Relaxed structures: TaMo

In TaMo, every Mo atom was replaced by Si, V or Nb. Each began in the structure of TaMo, and the atoms and the lattice relaxed within its symmetry.

TaMo (Pm-3m), relaxed in PW91 (VASP):
{"group": "Pm-3m", "cell": {"a": 3.234}, "sites": [["Mo", "1a", 0, 0, 0], ["Ta", "1b", 0.5, 0.5, 0.5]]}

TaSi (Pm-3m), unstable to distortion according to a learned potential, relaxed in PBEsol (our DFT code):
{"group": "Pm-3m", "cell": {"a": 3.123}, "sites": [["Si", "1a", 0, 0, 0], ["Ta", "1b", 0.5, 0.5, 0.5]]}

TaSi (Pm-3m), unstable to distortion according to a learned potential, relaxed in PW91 (VASP):
{"group": "Pm-3m", "cell": {"a": 3.158}, "sites": [["Si", "1a", 0, 0, 0], ["Ta", "1b", 0.5, 0.5, 0.5]]}

TaSi (Pm-3m), unstable to distortion according to a learned potential, relaxed in r2SCAN (our DFT code):
{"group": "Pm-3m", "cell": {"a": 3.134}, "sites": [["Si", "1a", 0, 0, 0], ["Ta", "1b", 0.5, 0.5, 0.5]]}

TaSi (Pm-3m), unstable to distortion according to a learned potential, relaxed in PBE (SIESTA):
{"group": "Pm-3m", "cell": {"a": 3.153}, "sites": [["Si", "1a", 0, 0, 0], ["Ta", "1b", 0.5, 0.5, 0.5]]}

TaV (Pm-3m), relaxed in PW91 (VASP):
{"group": "Pm-3m", "cell": {"a": 3.171}, "sites": [["Ta", "1b", 0.5, 0.5, 0.5], ["V", "1a", 0, 0, 0]]}

TaV (Pm-3m), relaxed in r2SCAN (our DFT code):
{"group": "Pm-3m", "cell": {"a": 3.155}, "sites": [["Ta", "1b", 0.5, 0.5, 0.5], ["V", "1a", 0, 0, 0]]}

TaNb (Pm-3m), relaxed in PW91 (VASP):
{"group": "Pm-3m", "cell": {"a": 3.323}, "sites": [["Nb", "1a", 0, 0, 0], ["Ta", "1b", 0.5, 0.5, 0.5]]}

TaNb (Pm-3m), relaxed in r2SCAN (our DFT code):
{"group": "Pm-3m", "cell": {"a": 3.304}, "sites": [["Nb", "1a", 0, 0, 0], ["Ta", "1b", 0.5, 0.5, 0.5]]}

TaNb (Pm-3m), held on the lattice of TaMo, relaxed in PBEsol (our DFT code):
{"group": "Pm-3m", "cell": {"a": 3.196}, "sites": [["Nb", "1a", 0, 0, 0], ["Ta", "1b", 0.5, 0.5, 0.5]]}

TaNb (Pm-3m), held on the lattice of TaMo, relaxed in PW91 (VASP):
{"group": "Pm-3m", "cell": {"a": 3.234}, "sites": [["Nb", "1a", 0, 0, 0], ["Ta", "1b", 0.5, 0.5, 0.5]]}

TaNb (Pm-3m), held on the lattice of TaMo, relaxed in r2SCAN (our DFT code):
{"group": "Pm-3m", "cell": {"a": 3.217}, "sites": [["Nb", "1a", 0, 0, 0], ["Ta", "1b", 0.5, 0.5, 0.5]]}
